Relaxed structures: In2Al5GaTe4S4

Biaxial strain was applied to In2Al5GaTe4S4 in the (100) plane. Positive strain is tensile. Indices refer to the conventional cell of the ordered crystal (Cm). On the hexagonal axes of the simpler crystal in which Al and Ga aren't told apart, (100) is of the type {0001}. The atoms and the rest of the lattice relaxed, so that the only stress is the imposed one.

In2Al5GaTe4S4 (Cm), +1.2% biaxial strain in the (100) plane, relaxed in HSE06+D3 (VASP):
{"group": "Cm", "cell": {"a": 34.104, "b": 3.918, "c": 6.784, "beta": 101.47}, "sites": [["Al", "2a", 0.0724, 0.5, 0.9057], ["Al", "2a", 0.0724, 0, 0.4053], ["Al", "2a", 0.3462, 0, 0.01], ["Al", "2a", 0.3491, 0.5, 0.5188], ["Al", "2a", 0.4257, 0.5, 0.5912], ["Ga", "2a", 0.4213, 0, 0.0908], ["In", "2a", 0.1517, 0.5, 0.9849], ["In", "2a", 0.1518, 0, 0.4849], ["S", "2a", 0.0471, 0.5, 0.2136], ["S", "2a", 0.0472, 0, 0.7136], ["S", "2a", 0.4502, 0.5, 0.2861], ["S", "2a", 0.4504, 0, 0.781], ["Te", "2a", 0.1993, 0, 0.8658], ["Te", "2a", 0.1993, 0.5, 0.3657], ["Te", "2a", 0.3077, 0, 0.6381], ["Te", "2a", 0.3083, 0.5, 0.1446]]}

In2Al5GaTe4S4 (Cm), +1.2% biaxial strain in the (100) plane, relaxed in rVV10 (our DFT code):
{"group": "Cm", "cell": {"a": 33.375, "b": 3.998, "c": 6.93, "beta": 101.98}, "sites": [["Al", "2a", 0.0697, 0, 0.4022], ["Al", "2a", 0.0697, 0.5, 0.9033], ["Al", "2a", 0.345, 0, 0.0081], ["Al", "2a", 0.3496, 0.5, 0.5195], ["Al", "2a", 0.4284, 0.5, 0.5931], ["Ga", "2a", 0.4226, 0, 0.0939], ["In", "2a", 0.1519, 0.5, 0.9853], ["In", "2a", 0.1519, 0, 0.4851], ["S", "2a", 0.0443, 0.5, 0.2107], ["S", "2a", 0.0446, 0, 0.711], ["S", "2a", 0.4531, 0, 0.7815], ["S", "2a", 0.4532, 0.5, 0.291], ["Te", "2a", 0.2016, 0, 0.8681], ["Te", "2a", 0.2017, 0.5, 0.3681], ["Te", "2a", 0.3061, 0, 0.6351], ["Te", "2a", 0.3066, 0.5, 0.144]]}

In2Al5GaTe4S4 (Cm), +1.2% biaxial strain in the (100) plane, relaxed in r2SCAN+D3(BJ) (our DFT code):
{"group": "Cm", "cell": {"a": 33.493, "b": 3.928, "c": 6.803, "beta": 101.72}, "sites": [["Al", "2a", 0.0707, 0.5, 0.2372], ["Al", "2a", 0.0707, 0, 0.7379], ["Al", "2a", 0.3462, 0, 0.6828], ["Al", "2a", 0.3495, 0.5, 0.1796], ["Al", "2a", 0.4275, 0.5, 0.262], ["Ga", "2a", 0.4224, 0, 0.753], ["In", "2a", 0.1514, 0.5, 0.3183], ["In", "2a", 0.1514, 0, 0.8181], ["S", "2a", 0.0454, 0.5, 0.8788], ["S", "2a", 0.0454, 0, 0.379], ["S", "2a", 0.452, 0.5, 0.6169], ["S", "2a", 0.4523, 0, 0.121], ["Te", "2a", 0.2, 0.5, 0.0336], ["Te", "2a", 0.2, 0, 0.5333], ["Te", "2a", 0.3072, 0, 0.977], ["Te", "2a", 0.3079, 0.5, 0.4716]]}

In2Al5GaTe4S4 (Cm), +2.4% biaxial strain in the (100) plane, relaxed in HSE06+D3 (VASP):
{"group": "Cm", "cell": {"a": 33.806, "b": 3.965, "c": 6.865, "beta": 101.69}, "sites": [["Al", "2a", 0.0716, 0.5, 0.9049], ["Al", "2a", 0.0716, 0, 0.4042], ["Al", "2a", 0.3461, 0, 0.01], ["Al", "2a", 0.3492, 0.5, 0.519], ["Al", "2a", 0.4265, 0.5, 0.5919], ["Ga", "2a", 0.422, 0, 0.0922], ["In", "2a", 0.1517, 0.5, 0.9846], ["In", "2a", 0.1518, 0, 0.4847], ["S", "2a", 0.0469, 0.5, 0.2133], ["S", "2a", 0.047, 0, 0.7132], ["S", "2a", 0.4505, 0.5, 0.2873], ["S", "2a", 0.4505, 0, 0.7805], ["Te", "2a", 0.1989, 0.5, 0.365], ["Te", "2a", 0.1989, 0, 0.8653], ["Te", "2a", 0.3081, 0, 0.6387], ["Te", "2a", 0.3087, 0.5, 0.1451]]}

In2Al5GaTe4S4 (Cm), +2.4% biaxial strain in the (100) plane, relaxed in rVV10 (our DFT code):
{"group": "Cm", "cell": {"a": 33.044, "b": 4.046, "c": 7.012, "beta": 102.25}, "sites": [["Al", "2a", 0.0686, 0.5, 0.9022], ["Al", "2a", 0.0686, 0, 0.4011], ["Al", "2a", 0.3448, 0, 0.0078], ["Al", "2a", 0.3499, 0.5, 0.5199], ["Al", "2a", 0.4296, 0.5, 0.5942], ["Ga", "2a", 0.4234, 0, 0.0952], ["In", "2a", 0.1517, 0.5, 0.9851], ["In", "2a", 0.1518, 0, 0.4849], ["S", "2a", 0.0441, 0.5, 0.2104], ["S", "2a", 0.0443, 0, 0.7107], ["S", "2a", 0.4535, 0, 0.7808], ["S", "2a", 0.4536, 0.5, 0.2922], ["Te", "2a", 0.2013, 0, 0.8677], ["Te", "2a", 0.2014, 0.5, 0.3677], ["Te", "2a", 0.3066, 0, 0.6355], ["Te", "2a", 0.307, 0.5, 0.1445]]}

In2Al5GaTe4S4 (Cm), +2.4% biaxial strain in the (100) plane, relaxed in r2SCAN+D3(BJ) (our DFT code):
{"group": "Cm", "cell": {"a": 33.194, "b": 3.974, "c": 6.884, "beta": 101.92}, "sites": [["Al", "2a", 0.0716, 0, 0.7368], ["Al", "2a", 0.1503, 0, 0.8203], ["Al", "2a", 0.1539, 0.5, 0.3172], ["Al", "2a", 0.4302, 0.5, 0.263], ["Al", "2a", 0.4303, 0, 0.7639], ["Ga", "2a", 0.0769, 0.5, 0.2468], ["In", "2a", 0.3486, 0.5, 0.1819], ["In", "2a", 0.3487, 0, 0.6818], ["S", "2a", 0.0475, 0.5, 0.8776], ["S", "2a", 0.0476, 0, 0.3837], ["S", "2a", 0.4548, 0.5, 0.6212], ["S", "2a", 0.4549, 0, 0.1215], ["Te", "2a", 0.1916, 0, 0.5281], ["Te", "2a", 0.1923, 0.5, 0.0223], ["Te", "2a", 0.3004, 0.5, 0.467], ["Te", "2a", 0.3004, 0, 0.9669]]}

In2Al5GaTe4S4 (Cm), +3.6% biaxial strain in the (100) plane, relaxed in HSE06+D3 (VASP):
{"group": "Cm", "cell": {"a": 33.47, "b": 4.011, "c": 6.945, "beta": 101.93}, "sites": [["Al", "2a", 0.0704, 0.5, 0.9035], ["Al", "2a", 0.0706, 0, 0.4034], ["Al", "2a", 0.346, 0, 0.0097], ["Al", "2a", 0.3496, 0.5, 0.5194], ["Al", "2a", 0.4277, 0.5, 0.5929], ["Ga", "2a", 0.4227, 0, 0.0935], ["In", "2a", 0.1515, 0.5, 0.9847], ["In", "2a", 0.1516, 0, 0.4846], ["S", "2a", 0.0465, 0, 0.7128], ["S", "2a", 0.0468, 0.5, 0.2131], ["S", "2a", 0.451, 0.5, 0.2878], ["S", "2a", 0.4511, 0, 0.7805], ["Te", "2a", 0.1984, 0, 0.8647], ["Te", "2a", 0.1985, 0.5, 0.365], ["Te", "2a", 0.3085, 0, 0.6384], ["Te", "2a", 0.3091, 0.5, 0.1459]]}

In2Al5GaTe4S4 (Cm), +3.6% biaxial strain in the (100) plane, relaxed in rVV10 (our DFT code):
{"group": "Cm", "cell": {"a": 32.622, "b": 4.093, "c": 7.095, "beta": 102.56}, "sites": [["Al", "2a", 0.067, 0.5, 0.9007], ["Al", "2a", 0.0671, 0, 0.3992], ["Al", "2a", 0.3448, 0, 0.0074], ["Al", "2a", 0.3504, 0.5, 0.5209], ["Al", "2a", 0.4312, 0.5, 0.5952], ["Ga", "2a", 0.4246, 0, 0.0977], ["In", "2a", 0.1514, 0.5, 0.9847], ["In", "2a", 0.1515, 0, 0.4847], ["S", "2a", 0.0436, 0.5, 0.2099], ["S", "2a", 0.0437, 0, 0.7101], ["S", "2a", 0.4543, 0, 0.7807], ["S", "2a", 0.4545, 0.5, 0.2936], ["Te", "2a", 0.2008, 0, 0.8674], ["Te", "2a", 0.2009, 0.5, 0.3671], ["Te", "2a", 0.3069, 0, 0.6355], ["Te", "2a", 0.3074, 0.5, 0.1451]]}

In2Al5GaTe4S4 (Cm), +3.6% biaxial strain in the (100) plane, relaxed in r2SCAN+D3(BJ) (our DFT code):
{"group": "Cm", "cell": {"a": 32.842, "b": 4.021, "c": 6.965, "beta": 102.24}, "sites": [["Al", "2a", 0.0684, 0.5, 0.2348], ["Al", "2a", 0.0685, 0, 0.7358], ["Al", "2a", 0.3462, 0, 0.683], ["Al", "2a", 0.3501, 0.5, 0.1801], ["Al", "2a", 0.4297, 0.5, 0.2647], ["Ga", "2a", 0.4242, 0, 0.7535], ["In", "2a", 0.151, 0.5, 0.3178], ["In", "2a", 0.1511, 0, 0.8178], ["S", "2a", 0.0447, 0, 0.3783], ["S", "2a", 0.0447, 0.5, 0.8782], ["S", "2a", 0.453, 0.5, 0.6165], ["S", "2a", 0.4532, 0, 0.1237], ["Te", "2a", 0.1991, 0, 0.5323], ["Te", "2a", 0.1991, 0.5, 0.0329], ["Te", "2a", 0.3081, 0, 0.9781], ["Te", "2a", 0.3088, 0.5, 0.4726]]}

In2Al5GaTe4S4 (Cm), +3.6% biaxial strain in the (100) plane, other dimensions held, relaxed in HSE06+D3 (VASP):
{"group": "Cm", "cell": {"a": 34.436, "b": 4.011, "c": 6.945, "beta": 101.62}, "sites": [["Al", "2a", 0.072, 0.5, 0.9051], ["Al", "2a", 0.0721, 0, 0.4048], ["Al", "2a", 0.3469, 0, 0.0109], ["Al", "2a", 0.3501, 0.5, 0.5203], ["Al", "2a", 0.4261, 0.5, 0.5914], ["Ga", "2a", 0.4216, 0, 0.0925], ["In", "2a", 0.1509, 0.5, 0.9837], ["In", "2a", 0.151, 0, 0.4837], ["S", "2a", 0.0484, 0.5, 0.2146], ["S", "2a", 0.0484, 0, 0.7146], ["S", "2a", 0.4491, 0.5, 0.2866], ["S", "2a", 0.4491, 0, 0.7782], ["Te", "2a", 0.1966, 0, 0.8628], ["Te", "2a", 0.1967, 0.5, 0.3626], ["Te", "2a", 0.3102, 0, 0.641], ["Te", "2a", 0.3109, 0.5, 0.1473]]}

In2Al5GaTe4S4 (Cm), +3.6% biaxial strain in the (100) plane, other dimensions held, relaxed in rVV10 (our DFT code):
{"group": "Cm", "cell": {"a": 33.739, "b": 4.093, "c": 7.095, "beta": 102.13}, "sites": [["Al", "2a", 0.0694, 0.5, 0.9028], ["Al", "2a", 0.0695, 0, 0.4021], ["Al", "2a", 0.3453, 0, 0.0081], ["Al", "2a", 0.3504, 0.5, 0.521], ["Al", "2a", 0.4288, 0.5, 0.5927], ["Ga", "2a", 0.4228, 0, 0.096], ["In", "2a", 0.1513, 0.5, 0.9847], ["In", "2a", 0.1515, 0, 0.4846], ["S", "2a", 0.0457, 0.5, 0.2122], ["S", "2a", 0.0459, 0, 0.7121], ["S", "2a", 0.4518, 0, 0.7771], ["S", "2a", 0.452, 0.5, 0.2919], ["Te", "2a", 0.1993, 0, 0.8658], ["Te", "2a", 0.1994, 0.5, 0.3655], ["Te", "2a", 0.3082, 0, 0.6373], ["Te", "2a", 0.3087, 0.5, 0.1462]]}

In2Al5GaTe4S4 (Cm), +3.6% biaxial strain in the (100) plane, other dimensions held, relaxed in r2SCAN+D3(BJ) (our DFT code):
{"group": "Cm", "cell": {"a": 33.814, "b": 4.021, "c": 6.965, "beta": 101.89}, "sites": [["Al", "2a", 0.0701, 0.5, 0.2367], ["Al", "2a", 0.0701, 0, 0.7374], ["Al", "2a", 0.3471, 0, 0.6837], ["Al", "2a", 0.3506, 0.5, 0.1805], ["Al", "2a", 0.4281, 0.5, 0.263], ["Ga", "2a", 0.423, 0, 0.7523], ["In", "2a", 0.1505, 0.5, 0.3174], ["In", "2a", 0.1505, 0, 0.8174], ["S", "2a", 0.0463, 0, 0.38], ["S", "2a", 0.0463, 0.5, 0.8799], ["S", "2a", 0.4512, 0.5, 0.6143], ["S", "2a", 0.4513, 0, 0.1221], ["Te", "2a", 0.1973, 0, 0.5307], ["Te", "2a", 0.1973, 0.5, 0.031], ["Te", "2a", 0.3097, 0, 0.9793], ["Te", "2a", 0.3106, 0.5, 0.4744]]}
